Relaxed structures: GaAlNP

One point defect at a time was put into GaAlNP: Al vacancy; Ga vacancy; Al interstitial. The perfect cell has 36 atoms. Its lattice was held, and the atoms relaxed.

A neutral Al vacancy in GaAlNP (P3m1), 36-atom cell, relaxed in PBEsol (VASP):
{"group": "R3m", "cell": {"a": 10.371, "c": 17.425}, "sites": [["Al", "3a", 0, 0, 0.4292], ["Al", "3a", 0, 0, 0.7649], ["Al", "18c", 0.0002, 0.3284, 0.7627], ["Ga", "9b", 0.2094, 0.1047, 0.2922], ["Ga", "9b", 0.2208, 0.4416, 0.6326], ["Ga", "9b", 0.2217, 0.4435, 0.2947], ["N", "9b", 0.1974, 0.3949, 0.7358], ["N", "9b", 0.22, 0.11, 0.4046], ["N", "9b", 0.2217, 0.4434, 0.4062], ["P", "3a", 0, 0, 0.2157], ["P", "3a", 0, 0, 0.5671], ["P", "3a", 0, 0, 0.9044], ["P", "18c", 0.0015, 0.3336, 0.8995]]}

A neutral Ga vacancy in GaAlNP (P3m1), 36-atom cell, spin-polarized, relaxed in PBEsol (VASP):
{"group": "R3m", "cell": {"a": 10.371, "c": 17.425}, "sites": [["Al", "9b", 0.1054, 0.2108, 0.3192], ["Al", "9b", 0.1097, 0.5548, 0.3163], ["Al", "9b", 0.1106, 0.2212, 0.9877], ["Ga", "3a", 0, 0, 0.5129], ["Ga", "3a", 0, 0, 0.8462], ["Ga", "18c", 0.0012, 0.3229, 0.1802], ["N", "3a", 0, 0, 0.3033], ["N", "3a", 0, 0, 0.6265], ["N", "3a", 0, 0, 0.9575], ["N", "18c", 0.0034, 0.3348, 0.9603], ["P", "9b", 0.0833, 0.1666, 0.1256], ["P", "9b", 0.1077, 0.5539, 0.1246], ["P", "9b", 0.1085, 0.5543, 0.4531]]}

A neutral Al interstitial in GaAlNP (P3m1), 36-atom cell, relaxed in PBEsol (VASP):
37
Lattice="5.8083 -5.1857 2.9939 5.8083 5.1857 2.9939 -5.8083 0 5.9879" pbc="T T T"
Al -0.147 0.001 2.071
P 2.226 -0.054 2.162
Ga 3.231 1.729 3.039
N 5.194 1.729 2.989
Ga 3.202 -1.821 3.127
N 5.16 -1.684 3.208
Al -0.348 -1.623 4.732
Al 5.599 1.729 4.95
P 8.043 1.729 4.943
P 2.156 1.729 5.022
P 2.028 -1.806 5.096
Al 5.662 -1.729 5.065
Al -0.228 1.729 5.081
P 8.034 -1.675 5.156
N 5.091 -0.065 5.851
N 5.091 3.522 5.851
N -0.593 -0.065 6.005
Ga 3.114 -0.031 5.984
Ga 3.114 3.488 5.984
N 5.215 -3.457 6.057
Ga 9.011 0.093 6.121
Ga 3.287 -3.457 6.189
Ga -2.538 -0.105 6.164
N 10.968 -0.044 6.202
Al 0.657 -3.457 6.353
Al 5.461 -0.106 7.726
Al -0.201 -0.056 8.039
P 2.161 -0.056 8.014
Al -0.201 3.513 8.039
P 2.161 3.513 8.014
P 7.836 0.077 8.089
N 5.003 1.729 8.189
P 2.359 -3.457 8.319
Al -0.027 -3.457 8.675
Ga 3.198 1.729 8.886
N 5.216 -1.664 8.999
Ga 3.271 -1.623 9.158
